Relaxed structures: Cu2HgSiSe4

In Cu2HgSiSe4, one Cu atom in 8 was replaced by Mo or Bi. All runs used one cell of 32 atoms, in which the atoms and the lattice relaxed.

Cu2HgSiSe4 (Pmn21), relaxed in r2SCAN+D3(BJ):
{"group": "Pmn2_1", "cell": {"a": 7.986, "b": 6.763, "c": 6.554}, "sites": [["Cu", "4b", 0.2482, 0.8259, 0.4989], ["Hg", "2a", 0, 0.6493, 0.0004], ["Se", "2a", 0, 0.2879, 0.8412], ["Se", "2a", 0, 0.6502, 0.4048], ["Se", "4b", 0.2272, 0.1571, 0.3624], ["Si", "2a", 0, 0.3216, 0.4922]]}

Cu2HgSiSe4 (Pmn21), relaxed in HSEsol+SOC:
{"group": "Pmn2_1", "cell": {"a": 7.929, "b": 6.777, "c": 6.528}, "sites": [["Cu", "4b", 0.2479, 0.8256, 0.4996], ["Hg", "2a", 0, 0.6489, 0.9978], ["Se", "2a", 0, 0.2937, 0.8414], ["Se", "2a", 0, 0.6475, 0.3991], ["Se", "4b", 0.2287, 0.1588, 0.3658], ["Si", "2a", 0, 0.3232, 0.4923]]}

Mo substituting for Cu in Cu2HgSiSe4 (Pmn21), 1 in 8, relaxed in r2SCAN:
32
Lattice="0.0059 6.8236 6.6052 -0.0141 -6.836 6.6181 8.1453 0.0055 6.6066" pbc="T T T"
Cu 2.012 1.234 3.307
Se 1.807 -1.016 4.289
Hg 0.02 -4.493 6.568
Cu 6.089 -1.136 6.646
Si 4.112 2.207 6.609
Mo 2.098 -1.215 6.736
Se 4.148 -2.46 7.286
Se 2.23 -5.781 7.532
Se 2.256 1.076 7.534
Se 5.924 1.114 7.505
Cu 2.008 1.168 9.948
Cu 6.094 1.209 9.913
Hg 4.06 4.498 9.893
Si 8.131 -2.198 9.953
Hg 4.08 -2.368 10.056
Se 8.126 2.395 10.49
Se 1.805 -1.088 10.828
Se 6.323 -1.051 10.806
Se 6.317 5.748 10.838
Se 4.066 -4.915 10.939
Se 4.052 1.954 10.944
Cu 2.034 -1.213 13.237
Cu 6.058 -1.175 13.197
Si 4.075 2.084 13.243
Hg 8.124 2.395 13.201
Se 4.069 -2.393 13.796
Se 5.914 1.05 14.127
Se 8.098 -1.95 14.221
Se 8.146 4.898 14.267
Cu 6.111 1.15 16.53
Si 8.118 -2.198 16.599
Se 8.125 2.374 17.081

Mo substituting for Cu in Cu2HgSiSe4 (Pmn21), 1 in 8, relaxed in PBEsol:
32
Lattice="0.0031 6.7924 6.5517 -0.0174 -6.8038 6.5634 8.054 0.0064 6.5487" pbc="T T T"
Si 0.001 -2.2 3.318
Cu 1.98 1.218 3.282
Se 1.822 -0.986 4.294
Hg 0.045 -4.439 6.503
Cu 6.005 -1.106 6.588
Si 4.061 2.213 6.558
Hg 0.004 2.395 6.554
Mo 2.085 -1.218 6.698
Se 4.119 -2.433 7.247
Se 5.894 1.119 7.438
Se 2.183 -5.772 7.477
Se 2.212 1.041 7.483
Cu 6.022 1.195 9.82
Hg 3.995 4.46 9.815
Cu 1.973 1.154 9.87
Hg 4.017 -2.367 9.983
Se 8.025 2.353 10.422
Se 1.79 -1.072 10.744
Se 6.227 -1.035 10.703
Se 4.013 -4.887 10.82
Se 4.001 1.948 10.822
Se 6.201 5.73 10.754
Cu 2.002 -1.201 13.122
Cu 5.982 -1.158 13.066
Si 4.034 2.072 13.137
Se 4.019 -2.341 13.696
Se 5.885 1.031 14.009
Se 8 -1.929 14.067
Se 8.042 4.883 14.115
Cu 6.027 1.128 16.386
Si 8.005 -2.199 16.46
Se 8.019 2.331 16.938

Mo substituting for Cu in Cu2HgSiSe4 (Pmn21), 1 in 8, relaxed in r2SCAN+D3(BJ):
32
Lattice="-0.0008 6.7787 6.5712 -0.0127 -6.7853 6.5783 8.0884 0.0036 6.5665" pbc="T T T"
Cu 1.995 1.224 3.285
Se 1.792 -1.004 4.273
Hg 0.034 -4.453 6.525
Cu 6.049 -1.123 6.603
Si 4.084 2.195 6.571
Hg -0.005 2.381 6.562
Mo 2.08 -1.22 6.71
Se 4.136 -2.442 7.251
Se 2.219 -5.741 7.488
Se 2.241 1.068 7.494
Se 5.894 1.112 7.461
Hg 4.004 4.47 9.836
Si 8.075 -2.183 9.895
Cu 1.991 1.171 9.887
Cu 6.049 1.201 9.851
Hg 4.037 -2.351 9.993
Se 8.066 2.368 10.438
Se 6.269 -1.043 10.74
Se 1.785 -1.071 10.765
Se 6.251 5.707 10.779
Se 4.038 -4.883 10.871
Se 4.023 1.943 10.879
Cu 6.007 -1.165 13.113
Cu 2.015 -1.2 13.154
Si 4.052 2.074 13.168
Se 4.033 -2.365 13.719
Se 5.887 1.044 14.044
Se 8.022 -1.941 14.144
Se 8.084 4.87 14.184
Cu 6.061 1.144 16.43
Si 8.047 -2.184 16.507
Se 8.061 2.354 16.985

Bi substituting for Cu in Cu2HgSiSe4 (Pmn21), 1 in 8, relaxed in r2SCAN (doubtful: the result may have an error that comes from the set-up or the analysis):
32
Lattice="-0.0007 6.9489 6.7281 -0.0435 -6.9287 6.707 8.0295 0.0353 6.691" pbc="T T T"
Cu 1.91 1.279 3.273
Se 1.927 -1.179 3.592
Bi 2.706 -0.878 6.264
Cu 5.694 -1.054 6.656
Si 3.994 2.279 6.793
Se 2.079 -5.814 7.569
Se 4.303 -2.766 7.696
Se 5.83 1.17 7.659
Se 2.104 1.469 7.812
Se 0.092 -1.995 7.933
Hg 4.346 4.273 9.86
Si 7.943 -2.201 9.95
Cu 5.996 1.281 10.067
Cu 1.868 1.25 10.236
Hg 3.951 -2.433 10.498
Se 7.993 2.492 10.757
Se 6.283 -0.994 10.986
Se 6.143 5.874 11.021
Se 1.692 -1.022 11.087
Se 3.885 -5.02 11.204
Se 3.96 1.976 11.205
Hg 7.893 -4.29 13.369
Cu 6.156 -1.268 13.408
Hg 7.716 2.527 13.406
Cu 1.919 -1.187 13.517
Si 3.996 2.112 13.527
Se 4.046 -2.377 13.935
Se 5.794 0.942 14.382
Se 7.877 4.996 14.372
Cu 5.922 1.202 16.804
Si 7.945 -2.179 16.895
Se 7.888 2.529 17.4

Bi substituting for Cu in Cu2HgSiSe4 (Pmn21), 1 in 8, relaxed in PBEsol (doubtful: the result may have an error that comes from the set-up or the analysis):
32
Lattice="0.0175 6.8943 6.6802 -0.0401 -6.8528 6.637 7.9669 0.0545 6.6451" pbc="T T T"
Cu 1.884 1.235 3.271
Se 1.925 -1.191 3.521
Bi 2.7 -0.819 6.185
Cu 5.676 -1.03 6.62
Si 3.973 2.288 6.749
Se 2.036 -5.744 7.512
Se 5.808 1.167 7.606
Se 4.265 -2.686 7.654
Se 0.185 -1.92 7.816
Se 2.08 1.48 7.781
Hg 4.344 4.224 9.781
Si 7.859 -2.173 9.861
Cu 5.944 1.313 9.984
Cu 1.843 1.245 10.168
Hg 3.93 -2.392 10.416
Se 7.928 2.463 10.679
Se 6.212 -0.938 10.898
Se 1.703 -0.99 11.021
Se 6.08 5.853 10.951
Se 3.842 -4.97 11.085
Se 3.921 1.958 11.099
Hg 7.828 -4.193 13.262
Cu 6.172 -1.229 13.29
Hg 7.695 2.518 13.309
Cu 1.944 -1.143 13.428
Si 3.978 2.128 13.424
Se 4.058 -2.286 13.806
Se 7.833 4.987 14.228
Se 5.777 0.951 14.273
Cu 5.874 1.216 16.66
Si 7.898 -2.121 16.751
Se 7.813 2.503 17.272

Bi substituting for Cu in Cu2HgSiSe4 (Pmn21), 1 in 8, relaxed in r2SCAN+D3(BJ) (doubtful: the result may have an error that comes from the set-up or the analysis):
32
Lattice="0.0116 6.8951 6.7166 -0.0562 -6.8575 6.6773 7.9523 0.0585 6.67" pbc="T T T"
Cu 1.887 1.229 3.268
Se 1.954 -1.216 3.519
Bi 2.642 -0.832 6.192
Cu 5.61 -1.032 6.638
Si 3.95 2.28 6.773
Se 2.01 -5.74 7.539
Se 5.78 1.182 7.634
Se 4.193 -2.697 7.673
Se 2.076 1.481 7.814
Se 0.144 -1.935 7.926
Hg 4.401 4.19 9.8
Si 7.872 -2.158 9.899
Cu 5.924 1.341 10.022
Cu 1.829 1.248 10.216
Hg 3.959 -2.368 10.465
Se 7.925 2.484 10.74
Se 6.248 -0.927 10.951
Se 6.092 5.842 11.011
Se 1.694 -1.001 11.074
Se 3.818 -4.941 11.16
Se 3.902 1.964 11.195
Hg 7.785 -4.167 13.313
Cu 6.142 -1.235 13.355
Hg 7.645 2.513 13.374
Cu 1.898 -1.158 13.493
Si 3.938 2.122 13.503
Se 4.024 -2.315 13.875
Se 7.789 4.979 14.32
Se 5.727 0.955 14.355
Cu 5.846 1.218 16.756
Si 7.882 -2.123 16.86
Se 7.791 2.538 17.357

Bi substituting for Cu in Cu2HgSiSe4 (Pmn21), 1 in 8, relaxed in HSE06 (doubtful: the result may have an error that comes from the set-up or the analysis):
32
Lattice="-0.0213 6.9984 6.7264 -0.0516 -7.0086 6.737 8.0214 0.0132 6.6879" pbc="T T T"
Cu 1.926 1.352 3.265
Se 1.878 -1.148 3.611
Bi 2.693 -0.939 6.267
Cu 5.683 -1.055 6.642
Si 3.993 2.269 6.79
Se 2.089 -5.886 7.567
Se 5.838 1.188 7.639
Se 4.306 -2.829 7.718
Se 2.102 1.415 7.756
Se 0.058 -2.076 7.969
Hg 4.236 4.357 9.93
Si 7.922 -2.261 9.971
Cu 5.978 1.231 10.087
Cu 1.871 1.216 10.231
Hg 3.897 -2.476 10.476
Se 7.968 2.512 10.791
Se 6.217 -1.089 10.972
Se 6.127 5.886 10.99
Se 1.675 -1.101 11.081
Se 3.908 -5.011 11.23
Se 3.949 2.036 11.22
Hg 7.915 -4.383 13.422
Cu 6.1 -1.344 13.431
Hg 7.707 2.518 13.432
Cu 1.886 -1.265 13.548
Si 3.974 2.116 13.542
Se 4.006 -2.489 14.032
Se 5.777 0.93 14.349
Se 7.837 4.956 14.4
Cu 5.926 1.183 16.807
Si 7.899 -2.272 16.911
Se 7.895 2.546 17.45

Bi substituting for Cu in Cu2HgSiSe4 (Pmn21), 1 in 8, relaxed in HSEsol+SOC (doubtful: the result may have an error that comes from the set-up or the analysis):
32
Lattice="0.0072 6.9045 6.6681 -0.0015 -6.8966 6.6597 7.9217 0.0097 6.667" pbc="T T T"
Cu 1.899 1.318 3.237
Se 1.852 -1.147 3.462
Bi 2.641 -0.876 6.113
Cu 5.765 -1.099 6.655
Si 3.935 2.267 6.768
Se 2.078 -5.776 7.491
Se 5.761 1.144 7.589
Se 4.25 -2.724 7.678
Se 2.081 1.451 7.794
Se 0.145 -2.033 7.882
Si 7.819 -2.254 9.875
Hg 4.201 4.302 9.867
Cu 5.914 1.209 9.998
Cu 1.882 1.226 10.212
Hg 3.895 -2.424 10.339
Se 7.871 2.441 10.735
Se 6.15 -1.064 10.892
Se 6.051 5.808 10.946
Se 1.731 -1.076 10.998
Se 3.88 -4.905 11.131
Se 3.946 2.034 11.139
Hg 7.837 -4.305 13.339
Cu 6.131 -1.306 13.315
Hg 7.724 2.409 13.345
Cu 1.979 -1.218 13.431
Si 3.996 2.134 13.454
Se 4.062 -2.402 13.926
Se 5.767 0.917 14.257
Se 7.802 4.839 14.255
Cu 5.885 1.165 16.676
Si 7.862 -2.239 16.795
Se 7.811 2.494 17.356
